Relaxed structures: PbSi4CGe4

In PbSi4CGe4, every Pb atom was replaced by Zr, Nb or Hf. Each began in the structure of PbSi4CGe4, and the atoms and the lattice relaxed within its symmetry.

PbSi4CGe4 (R3m), unstable to distortion according to a learned potential, relaxed in LDA (SIESTA):
{"group": "R3m", "cell": {"a": 3.523, "c": 56.409}, "sites": [["C", "3a", 0, 0, 0.1339], ["Ge", "3a", 0, 0, 0.3563], ["Ge", "3a", 0, 0, 0.5654], ["Ge", "3a", 0, 0, 0.7505], ["Ge", "3a", 0, 0, 0.9622], ["Pb", "3a", 0, 0, 0.1777], ["Si", "3a", 0, 0, 0.0041], ["Si", "3a", 0, 0, 0.3981], ["Si", "3a", 0, 0, 0.6086], ["Si", "3a", 0, 0, 0.7933]]}

ZrSi4CGe4 (R3m), unstable to distortion according to a learned potential, relaxed in LDA (SIESTA):
{"group": "R3m", "cell": {"a": 3.693, "c": 48.483}, "sites": [["C", "3a", 0, 0, 0.1375], ["Ge", "3a", 0, 0, 0.3552], ["Ge", "3a", 0, 0, 0.5531], ["Ge", "3a", 0, 0, 0.7561], ["Ge", "3a", 0, 0, 0.9538], ["Si", "3a", 0, 0, 0.0028], ["Si", "3a", 0, 0, 0.4041], ["Si", "3a", 0, 0, 0.6012], ["Si", "3a", 0, 0, 0.8057], ["Zr", "3a", 0, 0, 0.1802]]}

NbSi4CGe4 (R3m), unstable to distortion according to a learned potential, relaxed in rev-vdW-DF2 (Quantum ESPRESSO):
{"group": "R3m", "cell": {"a": 3.8, "c": 46.679}, "sites": [["C", "3a", 0, 0, 0.141], ["Ge", "3a", 0, 0, 0.3543], ["Ge", "3a", 0, 0, 0.5479], ["Ge", "3a", 0, 0, 0.7572], ["Ge", "3a", 0, 0, 0.9508], ["Nb", "3a", 0, 0, 0.1835], ["Si", "3a", 0, 0, 0.0021], ["Si", "3a", 0, 0, 0.4058], ["Si", "3a", 0, 0, 0.5987], ["Si", "3a", 0, 0, 0.8088]]}

NbSi4CGe4 (R3m), unstable to distortion according to a learned potential, relaxed in LDA (SIESTA):
{"group": "R3m", "cell": {"a": 3.759, "c": 46.449}, "sites": [["C", "3a", 0, 0, 0.8597], ["Ge", "3a", 0, 0, 0.0491], ["Ge", "3a", 0, 0, 0.2423], ["Ge", "3a", 0, 0, 0.4523], ["Ge", "3a", 0, 0, 0.6453], ["Nb", "3a", 0, 0, 0.8171], ["Si", "3a", 0, 0, 0.1907], ["Si", "3a", 0, 0, 0.4016], ["Si", "3a", 0, 0, 0.594], ["Si", "3a", 0, 0, 0.9979]]}

HfSi4CGe4 (R3m), unstable to distortion according to a learned potential, relaxed in LDA (SIESTA):
{"group": "R3m", "cell": {"a": 3.683, "c": 48.301}, "sites": [["C", "3a", 0, 0, 0.862], ["Ge", "3a", 0, 0, 0.0466], ["Ge", "3a", 0, 0, 0.2434], ["Ge", "3a", 0, 0, 0.4477], ["Ge", "3a", 0, 0, 0.6448], ["Hf", "3a", 0, 0, 0.8195], ["Si", "3a", 0, 0, 0.1935], ["Si", "3a", 0, 0, 0.3993], ["Si", "3a", 0, 0, 0.5958], ["Si", "3a", 0, 0, 0.9974]]}
